Relaxed structures: VNi3Se4

One point defect at a time was put into VNi3Se4: Ni-on-V antisite; Se vacancy; N interstitial. The perfect cell has 32 atoms. Its lattice was held, and the atoms relaxed.

A neutral Ni-on-V antisite in VNi3Se4 (P-43m), 32-atom cell, relaxed in r2SCAN:
{"group": "I-43m", "cell": {"a": 10.797}, "sites": [["Ni", "2a", 0, 0, 0], ["Ni", "12d", 0, 0.25, 0.5], ["Ni", "12e", 0, 0, 0.2474], ["Se", "8c", 0.1238, 0.1238, 0.8762], ["Se", "24g", 0.1252, 0.3747, 0.6253], ["V", "6b", 0, 0, 0.5]]}

A neutral Ni-on-V antisite in VNi3Se4 (P-43m), 32-atom cell, relaxed in PBEsol:
{"group": "I-43m", "cell": {"a": 10.658}, "sites": [["Ni", "2a", 0, 0, 0], ["Ni", "12d", 0, 0.25, 0.5], ["Ni", "12e", 0, 0, 0.2475], ["Se", "8c", 0.1258, 0.1258, 0.8742], ["Se", "24g", 0.1271, 0.3729, 0.6271], ["V", "6b", 0, 0, 0.5]]}

A neutral Ni-on-V antisite in VNi3Se4 (P-43m), 32-atom cell, relaxed in r2SCAN+rVV10:
{"group": "I-43m", "cell": {"a": 10.704}, "sites": [["Ni", "2a", 0, 0, 0], ["Ni", "12d", 0, 0.25, 0.5], ["Ni", "12e", 0, 0, 0.2467], ["Se", "8c", 0.1257, 0.1257, 0.8743], ["Se", "24g", 0.1266, 0.1266, 0.3733], ["V", "6b", 0, 0, 0.5]]}

A neutral Se vacancy in VNi3Se4 (P-43m), 32-atom cell, relaxed in r2SCAN:
{"group": "R3m", "cell": {"a": 15.269, "c": 9.35}, "sites": [["Ni", "9b", 0.0868, 0.1737, 0.1531], ["Ni", "9b", 0.167, 0.0835, 0.8313], ["Ni", "18c", 0.0826, 0.4155, 0.1667], ["Se", "9b", 0.0004, 0.5002, 0.2528], ["Se", "9b", 0.0803, 0.1606, 0.9161], ["Se", "9b", 0.1668, 0.0834, 0.5818], ["Se", "18c", 0.0854, 0.4183, 0.9165], ["V", "3a", 0, 0, 0.0334], ["V", "9b", 0, 0.5, 0.0026]]}

A neutral Se vacancy in VNi3Se4 (P-43m), 32-atom cell, relaxed in PBEsol:
{"group": "R3m", "cell": {"a": 15.072, "c": 9.23}, "sites": [["Ni", "9b", 0.0861, 0.1722, 0.1548], ["Ni", "9b", 0.1672, 0.0836, 0.832], ["Ni", "18c", 0.0826, 0.415, 0.1667], ["Se", "9b", 0.0008, 0.5004, 0.2564], ["Se", "9b", 0.0818, 0.1636, 0.9143], ["Se", "9b", 0.165, 0.0825, 0.5813], ["Se", "18c", 0.0871, 0.4172, 0.9152], ["V", "3a", 0, 0, 0.0295], ["V", "9b", 0.0006, 0.5003, 0.0027]]}

A neutral Se vacancy in VNi3Se4 (P-43m), 32-atom cell, relaxed in r2SCAN+rVV10:
{"group": "R3m", "cell": {"a": 15.137, "c": 9.27}, "sites": [["Ni", "9b", 0.0857, 0.1714, 0.1549], ["Ni", "9b", 0.1671, 0.0835, 0.8311], ["Ni", "18c", 0.0825, 0.4152, 0.1666], ["Se", "9b", 0.0004, 0.5002, 0.2556], ["Se", "9b", 0.0813, 0.1626, 0.9153], ["Se", "9b", 0.165, 0.0825, 0.5806], ["Se", "18c", 0.0868, 0.4176, 0.9155], ["V", "3a", 0, 0, 0.0331], ["V", "9b", 0.0001, 0.5001, 0.0026]]}

A neutral N interstitial in VNi3Se4 (P-43m), 32-atom cell, relaxed in r2SCAN:
{"group": "R3m", "cell": {"a": 15.269, "c": 9.35}, "sites": [["N", "3a", 0, 0, 0.2879], ["Ni", "9b", 0.0818, 0.1636, 0.6766], ["Ni", "9b", 0.1397, 0.0699, 0.3063], ["Ni", "18c", 0.0063, 0.2567, 0.003], ["Se", "3a", 0, 0, 0.7585], ["Se", "9b", 0.0887, 0.1774, 0.4332], ["Se", "9b", 0.167, 0.0835, 0.0602], ["Se", "9b", 0.1769, 0.3538, 0.0725], ["Se", "18c", 0.0007, 0.2514, 0.7544], ["V", "3a", 0, 0, 0.4966], ["V", "9b", 0.1692, 0.3384, 0.8257]]}

A neutral N interstitial in VNi3Se4 (P-43m), 32-atom cell, relaxed in PBEsol:
{"group": "R3m", "cell": {"a": 15.072, "c": 9.23}, "sites": [["N", "3a", 0, 0, 0.2864], ["Ni", "9b", 0.0821, 0.1641, 0.6767], ["Ni", "9b", 0.1422, 0.0711, 0.3065], ["Ni", "18c", 0.0068, 0.2564, 0.0032], ["Se", "3a", 0, 0, 0.7622], ["Se", "9b", 0.0894, 0.1789, 0.4315], ["Se", "9b", 0.1643, 0.0821, 0.0584], ["Se", "9b", 0.1771, 0.3541, 0.0767], ["Se", "18c", 0.0829, 0.4144, 0.4198], ["V", "3a", 0, 0, 0.4974], ["V", "9b", 0.1694, 0.3389, 0.826]]}

A neutral N interstitial in VNi3Se4 (P-43m), 32-atom cell, relaxed in r2SCAN+rVV10:
{"group": "R3m", "cell": {"a": 15.137, "c": 9.27}, "sites": [["N", "3a", 0, 0, 0.2875], ["Ni", "9b", 0.0818, 0.1635, 0.6758], ["Ni", "9b", 0.1409, 0.0705, 0.3071], ["Ni", "18c", 0.0062, 0.2567, 0.0032], ["Se", "3a", 0, 0, 0.7611], ["Se", "9b", 0.0898, 0.1795, 0.4312], ["Se", "9b", 0.1657, 0.0828, 0.0595], ["Se", "9b", 0.1768, 0.3536, 0.0757], ["Se", "18c", 0.0831, 0.4151, 0.4201], ["V", "3a", 0, 0, 0.4968], ["V", "9b", 0.169, 0.338, 0.8261]]}
